Relaxed structures: PdCu2Si

The crystal structure of PdCu2Si was changed from I4/mmm to P4/mmm, I-4m2 or Amm2. The composition was held, and the atoms and the lattice relaxed within each structure's symmetry.

PdCu2Si (I4/mmm), relaxed in PBEsol (VASP):
{"group": "I4/mmm", "cell": {"a": 3.556, "c": 7.832}, "sites": [["Cu", "4d", 0, 0.5, 0.25], ["Pd", "2a", 0, 0, 0], ["Si", "2b", 0, 0, 0.5]]}

PdCu2Si (P4/mmm), unstable to distortion according to a learned potential, relaxed in PBEsol (VASP):
{"group": "P4/mmm", "cell": {"a": 3.616, "c": 3.793}, "sites": [["Cu", "2e", 0, 0.5, 0.5], ["Pd", "1a", 0, 0, 0], ["Si", "1c", 0.5, 0.5, 0]]}

PdCu2Si (I-4m2), relaxed in PBEsol (VASP):
{"group": "I-4m2", "cell": {"a": 3.676, "c": 7.318}, "sites": [["Cu", "2a", 0, 0, 0], ["Cu", "2d", 0, 0.5, 0.75], ["Pd", "2b", 0, 0, 0.5], ["Si", "2c", 0, 0.5, 0.25]]}

PdCu2Si (Amm2), relaxed in PBEsol (VASP):
{"group": "Amm2", "cell": {"a": 3.836, "b": 2.734, "c": 9.601}, "sites": [["Cu", "2a", 0, 0, 0.9991], ["Cu", "2b", 0.5, 0, 0.4029], ["Pd", "2a", 0, 0, 0.7368], ["Si", "2b", 0.5, 0, 0.1419]]}
